Relaxed structures: ScTi2N3

Films of ScTi2N3 with (010) faces were cut to different thicknesses. Each has the bulk's composition, and bare surfaces. The in-plane lattice was held at the bulk's, and all atoms relaxed.

ScTi2N3 (Immm), relaxed in r2SCAN (VASP):
{"group": "Immm", "cell": {"a": 3.05, "b": 4.328, "c": 9.164}, "sites": [["N", "2d", 0, 0.5, 0], ["N", "4j", 0, 0.5, 0.3271], ["Sc", "2a", 0, 0, 0], ["Ti", "4i", 0, 0, 0.3343]]}

ScTi2N3 (Immm), relaxed in PBEsol (VASP):
{"group": "Immm", "cell": {"a": 3.026, "b": 4.291, "c": 9.092}, "sites": [["N", "2d", 0, 0.5, 0], ["N", "4j", 0, 0.5, 0.3271], ["Sc", "2a", 0, 0, 0], ["Ti", "4i", 0, 0, 0.3345]]}

The (010) surface of ScTi2N3 (Immm), 4.3 Å film, relaxed in r2SCAN (VASP):
12
Lattice="9.1643 0 0 0 3.0504 0 0 0 15.1457" pbc="T T F"
Sc 4.582 1.525 6.407
N 0 0 6.544
N 2.96 0 6.454
N 6.205 0 6.454
Ti 1.474 1.525 6.662
Ti 7.691 1.525 6.662
Ti 3.109 0 8.484
Ti 6.056 0 8.484
N 4.582 1.525 8.601
Sc 0 0 8.739
N 1.623 1.525 8.692
N 7.542 1.525 8.692

The (010) surface of ScTi2N3 (Immm), 4.3 Å film, relaxed in PBEsol (VASP):
12
Lattice="9.0915 0 0 0 3.0261 0 0 0 15.1457" pbc="T T F"
Sc 4.546 1.513 6.418
N 0 0 6.548
N 2.936 0 6.458
N 6.156 0 6.458
Ti 1.461 1.513 6.67
Ti 7.631 1.513 6.67
Ti 3.085 0 8.475
Ti 6.007 0 8.475
N 4.546 1.513 8.598
Sc 0 0 8.728
N 1.61 1.513 8.687
N 7.482 1.513 8.687

The (010) surface of ScTi2N3 (Immm), 6.4 Å film, relaxed in r2SCAN (VASP):
18
Lattice="9.1643 0 0 0 3.0504 0 0 0 17.2913" pbc="T T F"
N 0 0 6.433
N 2.969 0 6.465
N 6.195 0 6.465
Sc 4.582 1.525 6.477
Ti 1.51 1.525 6.641
Ti 7.654 1.525 6.641
Sc 0 0 8.646
Ti 3.098 0 8.646
Ti 6.067 0 8.646
N 1.58 1.525 8.646
N 4.582 1.525 8.646
N 7.584 1.525 8.646
Ti 1.51 1.525 10.651
Ti 7.654 1.525 10.651
N 2.969 0 10.826
N 6.195 0 10.826
Sc 4.582 1.525 10.814
N 0 0 10.858

The (010) surface of ScTi2N3 (Immm), 6.4 Å film, relaxed in PBEsol (VASP):
18
Lattice="9.0915 0 0 0 3.0261 0 0 0 17.2913" pbc="T T F"
N 0 0 6.445
N 2.944 0 6.48
N 6.147 0 6.48
Sc 4.546 1.513 6.5
Ti 1.498 1.513 6.658
Ti 7.594 1.513 6.658
Sc 0 0 8.646
Ti 3.074 0 8.646
Ti 6.017 0 8.646
N 1.569 1.513 8.646
N 4.546 1.513 8.646
N 7.523 1.513 8.646
Ti 1.498 1.513 10.634
Ti 7.594 1.513 10.634
N 0 0 10.846
N 2.944 0 10.812
N 6.147 0 10.812
Sc 4.546 1.513 10.792

The (010) surface of ScTi2N3 (Immm), 8.6 Å film, relaxed in r2SCAN (VASP):
24
Lattice="9.1643 0 0 0 3.0504 0 0 0 19.437" pbc="T T F"
N 0 0 6.467
N 2.962 0 6.465
N 6.202 0 6.465
Sc 4.582 1.525 6.451
Ti 1.503 1.525 6.652
Ti 7.662 1.525 6.652
N 1.571 1.525 8.623
N 4.582 1.525 8.554
N 7.594 1.525 8.623
Sc 0 0 8.703
Ti 3.075 0 8.666
Ti 6.089 0 8.666
Sc 4.582 1.525 10.734
N 3.011 0 10.814
N 6.153 0 10.814
Ti 1.507 1.525 10.771
Ti 7.658 1.525 10.771
N 0 0 10.882
Ti 3.079 0 12.785
Ti 6.085 0 12.785
Sc 0 0 12.986
N 1.62 1.525 12.972
N 4.582 1.525 12.97
N 7.545 1.525 12.972

The (010) surface of ScTi2N3 (Immm), 8.6 Å film, relaxed in PBEsol (VASP):
24
Lattice="9.0915 0 0 0 3.0261 0 0 0 19.437" pbc="T T F"
N 0 0 6.489
N 2.939 0 6.492
N 6.152 0 6.492
Sc 4.546 1.513 6.479
Ti 1.489 1.513 6.681
Ti 7.603 1.513 6.681
N 1.559 1.513 8.638
N 4.546 1.513 8.563
N 7.532 1.513 8.638
Sc 0 0 8.714
Ti 3.054 0 8.674
Ti 6.038 0 8.674
Sc 4.546 1.513 10.723
N 2.987 0 10.799
N 6.105 0 10.799
Ti 1.492 1.513 10.763
Ti 7.599 1.513 10.763
N 0 0 10.874
Ti 3.057 0 12.756
Ti 6.035 0 12.756
N 1.606 1.513 12.945
N 4.546 1.513 12.948
N 7.485 1.513 12.945
Sc 0 0 12.958
